Relaxed structures: MoTiTe4

Biaxial strain was applied to MoTiTe4 in the (001) plane. Positive strain is tensile. The atoms and the rest of the lattice relaxed, so that the only stress is the imposed one.

MoTiTe4 (P4/mmm), spin-polarized, relaxed in PBEsol (GPAW):
{"group": "P4/mmm", "cell": {"a": 4.738, "c": 6.666}, "sites": [["Mo", "1a", 0, 0, 0], ["Te", "4i", 0, 0.5, 0.2452], ["Ti", "1d", 0.5, 0.5, 0.5]]}

MoTiTe4 (P4/mmm), -1.5% biaxial strain in the (001) plane, spin-polarized, relaxed in PBEsol (GPAW):
{"group": "P4/mmm", "cell": {"a": 4.667, "c": 6.774}, "sites": [["Mo", "1a", 0, 0, 0], ["Te", "4i", 0, 0.5, 0.2442], ["Ti", "1d", 0.5, 0.5, 0.5]]}

MoTiTe4 (P4/mmm), -0.75% biaxial strain in the (001) plane, spin-polarized, relaxed in PBEsol (GPAW):
{"group": "P4/mmm", "cell": {"a": 4.703, "c": 6.729}, "sites": [["Mo", "1a", 0, 0, 0], ["Te", "4i", 0, 0.5, 0.2448], ["Ti", "1d", 0.5, 0.5, 0.5]]}

MoTiTe4 (P4/mmm), +0.75% biaxial strain in the (001) plane, spin-polarized, relaxed in PBEsol (GPAW):
{"group": "P4/mmm", "cell": {"a": 4.774, "c": 6.599}, "sites": [["Mo", "1a", 0, 0, 0], ["Te", "4i", 0, 0.5, 0.2456], ["Ti", "1d", 0.5, 0.5, 0.5]]}

MoTiTe4 (P4/mmm), +1.5% biaxial strain in the (001) plane, spin-polarized, relaxed in PBEsol (GPAW):
{"group": "P4/mmm", "cell": {"a": 4.809, "c": 6.542}, "sites": [["Mo", "1a", 0, 0, 0], ["Te", "4i", 0, 0.5, 0.2459], ["Ti", "1d", 0.5, 0.5, 0.5]]}

MoTiTe4 (P4/mmm), +1.5% biaxial strain in the (001) plane, other dimensions held, spin-polarized, relaxed in PBEsol (GPAW):
{"group": "P4/mmm", "cell": {"a": 4.809, "c": 6.666}, "sites": [["Mo", "1a", 0, 0, 0], ["Te", "4i", 0, 0.5, 0.2457], ["Ti", "1d", 0.5, 0.5, 0.5]]}
